Relaxed structures: Sc5Al3N8

The amount of C in Sc5Al3N8 was varied, by putting it in place of one N atom (site 3 of 4) in cells of 48 and 16 atoms. In each cell the atoms and the lattice relaxed.

Sc5Al3N8 (R-3m), relaxed in HISS:
{"group": "R-3m", "cell": {"a": 3.059, "c": 59.555}, "sites": [["Al", "3b", 0, 0, 0.5], ["Al", "6c", 0, 0, 0.3742], ["N", "6c", 0, 0, 0.0598], ["N", "6c", 0, 0, 0.1856], ["N", "6c", 0, 0, 0.3114], ["N", "6c", 0, 0, 0.4371], ["Sc", "3a", 0, 0, 0], ["Sc", "6c", 0, 0, 0.1258], ["Sc", "6c", 0, 0, 0.2516]]}

C substituting for N (site 3 of 4) in Sc5Al3N8 (R-3m), 4.17% C, spin-polarized, relaxed in r2SCAN:
48
Lattice="0.0013 -5.3286 -0.0002 -4.6166 2.6654 0.0004 1.5401 -0.8892 -20.0266" pbc="T T T"
Sc 0.002 -3.554 -20.013
Sc -1.537 -0.888 -20.013
Sc -3.077 1.776 -20.012
N -1.537 -2.665 -18.691
N -3.076 0 -18.691
N 0.001 -0.001 -18.691
Al -3.076 -1.776 -17.565
Al 0.001 -1.777 -17.565
Al -1.538 0.888 -17.564
N 0.001 -3.553 -16.438
N -1.538 -0.888 -16.438
N -3.077 1.777 -16.438
Sc -1.537 -2.664 -15.121
Sc -3.077 0 -15.12
Sc 0.001 0 -15.121
N -3.076 -1.776 -13.803
N 0.001 -1.777 -13.803
N -1.538 0.888 -13.803
Sc 0.001 -3.553 -12.481
Sc -1.538 -0.888 -12.481
Sc -3.077 1.776 -12.481
N -1.537 -2.664 -11.169
N -3.077 0 -11.169
N 0.001 0 -11.169
Al -3.077 -1.776 -10.039
Al 0.001 -1.776 -10.039
Al -1.539 0.888 -10.032
N 0.002 -3.552 -8.917
N -1.538 -0.889 -8.916
N -3.079 1.777 -8.918
Sc -1.539 -2.649 -7.584
Sc -3.09 -0.006 -7.583
Sc 0.013 -0.008 -7.583
N -3.075 -1.774 -6.235
N 0 -1.778 -6.235
C -1.538 0.888 -6.235
Sc 0.015 -3.546 -4.887
Sc -1.537 -0.903 -4.887
Sc -3.09 1.784 -4.887
N -1.537 -2.663 -3.553
N -3.078 0 -3.553
N 0.002 -0.001 -3.551
Al -3.076 -1.776 -2.432
Al 0.001 -1.776 -2.432
Al -1.538 0.888 -2.439
N 0.001 -3.552 -1.3
N -1.538 -0.888 -1.3
N -3.078 1.777 -1.299

C substituting for N (site 3 of 4) in Sc5Al3N8 (R-3m), 4.17% C, spin-polarized, relaxed in PBEsol:
48
Lattice="-0.0001 -5.3124 -0.0001 -4.6005 2.6561 0.0002 1.5342 -0.8858 -19.8921" pbc="T T T"
Sc 0 -3.542 -19.88
Sc -1.533 -0.885 -19.88
Sc 1.534 -0.885 -19.88
N -1.533 -2.656 -18.573
N -3.067 0 -18.573
N 0 0 -18.573
Al -3.067 -1.771 -17.444
Al 0 -1.771 -17.444
Al -1.533 0.885 -17.444
N 0 -3.542 -16.32
N -1.533 -0.886 -16.32
N -3.067 1.77 -16.32
Sc -1.533 -2.657 -15.015
Sc -3.067 0 -15.015
Sc 0.001 0 -15.015
N -3.066 -1.771 -13.707
N 0.001 -1.771 -13.707
N -1.533 0.885 -13.707
Sc 0 -3.542 -12.396
Sc -1.533 -0.885 -12.396
Sc -3.066 1.77 -12.396
N -1.533 -2.657 -11.097
N -3.066 0 -11.097
N 0.001 0 -11.097
Al -3.066 -1.771 -9.967
Al 0.001 -1.771 -9.967
Al -1.533 0.885 -9.959
N 0.001 -3.542 -8.847
N -1.533 -0.886 -8.847
N -3.067 1.771 -8.847
Sc -1.533 -2.642 -7.524
Sc -3.08 -0.008 -7.524
Sc 0.013 -0.008 -7.524
N -3.067 -1.771 -6.194
N 0 -1.771 -6.194
C -1.533 0.885 -6.194
Sc 0.013 -3.534 -4.866
Sc -1.533 -0.901 -4.866
Sc -3.08 1.778 -4.866
N -1.534 -2.656 -3.541
N -3.068 0 -3.541
N 0 0 -3.541
Al -3.067 -1.771 -2.423
Al 0 -1.771 -2.423
Al -1.534 0.885 -2.431
N 0 -3.541 -1.288
N -1.534 -0.885 -1.288
N -3.068 1.771 -1.288

C substituting for N (site 3 of 4) in Sc5Al3N8 (R-3m), 12.5% C, relaxed in r2SCAN:
16
Lattice="-3.0731 0 0 1.5366 -2.6614 0 1.5366 0.8871 20.2654" pbc="T T T"
Sc 0 0 0.058
N 0 -1.774 1.379
Al -1.537 -0.887 2.507
N 0 0 3.634
Sc 0 -1.774 4.951
N -1.537 -0.887 6.27
Sc 0 0 7.591
N 0 -1.774 8.907
Al -1.537 -0.887 10.036
N 0 0 11.162
Sc 0 -1.774 12.486
C 1.537 -0.887 13.956
Sc 0 0 15.425
N 0 -1.774 16.749
Al 1.537 -0.887 17.875
N 0 0 19.006

C substituting for N (site 3 of 4) in Sc5Al3N8 (R-3m), 12.5% C, relaxed in PBEsol:
16
Lattice="-3.0631 0 0 1.5315 -2.6527 0 1.5315 0.8842 20.1357" pbc="T T T"
Sc 0 0 0.054
N 0 -1.768 1.363
Al -1.532 -0.884 2.492
N 0 0 3.618
Sc 0 -1.768 4.924
N -1.532 -0.884 6.233
Sc 0 0 7.545
N 0 -1.768 8.848
Al -1.532 -0.884 9.978
N 0 0 11.103
Sc 0 -1.768 12.416
C 1.532 -0.884 13.866
Sc 0 0 15.314
N 0 -1.768 16.628
Al 1.532 -0.884 17.752
N 0 0 18.885

C substituting for N (site 3 of 4) in Sc5Al3N8 (R-3m), 12.5% C, relaxed in HSE06:
16
Lattice="-3.066 0 0 1.533 -2.6552 0 1.533 0.8851 20.2305" pbc="T T T"
Sc 0 0 0.062
N 0 -1.77 1.374
Al -1.533 -0.885 2.504
N 0 0 3.632
Sc 0 -1.77 4.941
N -1.533 -0.885 6.258
Sc 0 0 7.574
N 0 -1.77 8.884
Al -1.533 -0.885 10.012
N 0 0 11.143
Sc 0 -1.77 12.453
C 1.533 -0.885 13.932
Sc 0 0 15.41
N 0 -1.77 16.72
Al 1.533 -0.885 17.85
N 0 0 18.98
